Relaxed structures: TeAs2

Hydrostatic pressure was applied to TeAs2. The atoms and the lattice relaxed at each pressure.

TeAs2 (P-3m1), relaxed in r2SCAN+D4 (VASP):
{"group": "P-3m1", "cell": {"a": 3.92, "c": 16.871}, "sites": [["As", "2c", 0, 0, 0.3644], ["As", "2d", "1/3", "2/3", 0.1128], ["As", "2d", "1/3", "2/3", 0.4374], ["Te", "1a", 0, 0, 0], ["Te", "2d", "1/3", "2/3", 0.7904]]}

TeAs2 (P-3m1), relaxed in LDA (SIESTA):
{"group": "P-3m1", "cell": {"a": 3.955, "c": 16.143}, "sites": [["As", "2c", 0, 0, 0.3608], ["As", "2d", "1/3", "2/3", 0.1171], ["As", "2d", "1/3", "2/3", 0.4382], ["Te", "1a", 0, 0, 0], ["Te", "2d", "1/3", "2/3", 0.781]]}

TeAs2 (P-3m1), at 0.5 GPa, relaxed in r2SCAN+D3(BJ) (VASP):
{"group": "P-3m1", "cell": {"a": 3.912, "c": 16.557}, "sites": [["As", "2c", 0, 0, 0.3634], ["As", "2d", "1/3", "2/3", 0.1145], ["As", "2d", "1/3", "2/3", 0.4376], ["Te", "1a", 0, 0, 0], ["Te", "2d", "1/3", "2/3", 0.787]]}

TeAs2 (P-3m1), at 0.5 GPa, relaxed in rev-vdW-DF2 (VASP):
{"group": "P-3m1", "cell": {"a": 3.962, "c": 16.411}, "sites": [["As", "2c", 0, 0, 0.3614], ["As", "2d", "1/3", "2/3", 0.1163], ["As", "2d", "1/3", "2/3", 0.438], ["Te", "1a", 0, 0, 0], ["Te", "2d", "1/3", "2/3", 0.7831]]}

TeAs2 (P-3m1), at 0.5 GPa, relaxed in SCAN+rVV10 (VASP):
{"group": "P-3m1", "cell": {"a": 3.922, "c": 16.137}, "sites": [["As", "2c", 0, 0, 0.3619], ["As", "2d", "1/3", "2/3", 0.1163], ["As", "2d", "1/3", "2/3", 0.4383], ["Te", "1a", 0, 0, 0], ["Te", "2d", "1/3", "2/3", 0.7825]]}

TeAs2 (P-3m1), at 0.5 GPa, relaxed in r2SCAN+D4 (VASP):
{"group": "P-3m1", "cell": {"a": 3.916, "c": 16.672}, "sites": [["As", "2c", 0, 0, 0.3638], ["As", "2d", "1/3", "2/3", 0.1139], ["As", "2d", "1/3", "2/3", 0.4376], ["Te", "1a", 0, 0, 0], ["Te", "2d", "1/3", "2/3", 0.7882]]}

TeAs2 (P-3m1), at 0.5 GPa, relaxed in LDA (SIESTA):
{"group": "P-3m1", "cell": {"a": 3.947, "c": 16.074}, "sites": [["As", "2c", 0, 0, 0.3608], ["As", "2d", "1/3", "2/3", 0.1174], ["As", "2d", "1/3", "2/3", 0.4386], ["Te", "1a", 0, 0, 0], ["Te", "2d", "1/3", "2/3", 0.7803]]}

TeAs2 (P-3m1), at 1 GPa, relaxed in r2SCAN+D3(BJ) (VASP):
{"group": "P-3m1", "cell": {"a": 3.908, "c": 16.406}, "sites": [["As", "2c", 0, 0, 0.3628], ["As", "2d", "1/3", "2/3", 0.1153], ["As", "2d", "1/3", "2/3", 0.4377], ["Te", "1a", 0, 0, 0], ["Te", "2d", "1/3", "2/3", 0.7853]]}

TeAs2 (P-3m1), at 1 GPa, relaxed in rev-vdW-DF2 (VASP):
{"group": "P-3m1", "cell": {"a": 3.953, "c": 16.322}, "sites": [["As", "2c", 0, 0, 0.3613], ["As", "2d", "1/3", "2/3", 0.1167], ["As", "2d", "1/3", "2/3", 0.4383], ["Te", "1a", 0, 0, 0], ["Te", "2d", "1/3", "2/3", 0.7822]]}

TeAs2 (P-3m1), at 1 GPa, relaxed in SCAN+rVV10 (VASP):
{"group": "P-3m1", "cell": {"a": 3.915, "c": 16.021}, "sites": [["As", "2c", 0, 0, 0.3616], ["As", "2d", "1/3", "2/3", 0.1169], ["As", "2d", "1/3", "2/3", 0.4386], ["Te", "1a", 0, 0, 0], ["Te", "2d", "1/3", "2/3", 0.7811]]}

TeAs2 (P-3m1), at 1 GPa, relaxed in r2SCAN+D4 (VASP):
{"group": "P-3m1", "cell": {"a": 3.911, "c": 16.521}, "sites": [["As", "2c", 0, 0, 0.3633], ["As", "2d", "1/3", "2/3", 0.1147], ["As", "2d", "1/3", "2/3", 0.4377], ["Te", "1a", 0, 0, 0], ["Te", "2d", "1/3", "2/3", 0.7865]]}

TeAs2 (P-3m1), at 1 GPa, relaxed in LDA (SIESTA):
{"group": "P-3m1", "cell": {"a": 3.939, "c": 16.013}, "sites": [["As", "2c", 0, 0, 0.3607], ["As", "2d", "1/3", "2/3", 0.1176], ["As", "2d", "1/3", "2/3", 0.4389], ["Te", "1a", 0, 0, 0], ["Te", "2d", "1/3", "2/3", 0.7797]]}

TeAs2 (P-3m1), at 1.5 GPa, relaxed in r2SCAN+D3(BJ) (VASP):
{"group": "P-3m1", "cell": {"a": 3.902, "c": 16.301}, "sites": [["As", "2c", 0, 0, 0.3626], ["As", "2d", "1/3", "2/3", 0.1158], ["As", "2d", "1/3", "2/3", 0.438], ["Te", "1a", 0, 0, 0], ["Te", "2d", "1/3", "2/3", 0.7841]]}

TeAs2 (P-3m1), at 1.5 GPa, relaxed in rev-vdW-DF2 (VASP):
{"group": "P-3m1", "cell": {"a": 3.945, "c": 16.244}, "sites": [["As", "2c", 0, 0, 0.3612], ["As", "2d", "1/3", "2/3", 0.117], ["As", "2d", "1/3", "2/3", 0.4386], ["Te", "1a", 0, 0, 0], ["Te", "2d", "1/3", "2/3", 0.7814]]}

TeAs2 (P-3m1), at 1.5 GPa, relaxed in SCAN+rVV10 (VASP):
{"group": "P-3m1", "cell": {"a": 3.909, "c": 15.881}, "sites": [["As", "2c", 0, 0, 0.361], ["As", "2d", "1/3", "2/3", 0.1176], ["As", "2d", "1/3", "2/3", 0.439], ["Te", "1a", 0, 0, 0], ["Te", "2d", "1/3", "2/3", 0.7792]]}

TeAs2 (P-3m1), at 1.5 GPa, relaxed in r2SCAN+D4 (VASP):
{"group": "P-3m1", "cell": {"a": 3.905, "c": 16.396}, "sites": [["As", "2c", 0, 0, 0.363], ["As", "2d", "1/3", "2/3", 0.1153], ["As", "2d", "1/3", "2/3", 0.438], ["Te", "1a", 0, 0, 0], ["Te", "2d", "1/3", "2/3", 0.7852]]}

TeAs2 (P-3m1), at 1.5 GPa, relaxed in LDA (SIESTA):
{"group": "P-3m1", "cell": {"a": 3.931, "c": 15.96}, "sites": [["As", "2c", 0, 0, 0.3607], ["As", "2d", "1/3", "2/3", 0.1177], ["As", "2d", "1/3", "2/3", 0.4391], ["Te", "1a", 0, 0, 0], ["Te", "2d", "1/3", "2/3", 0.7792]]}
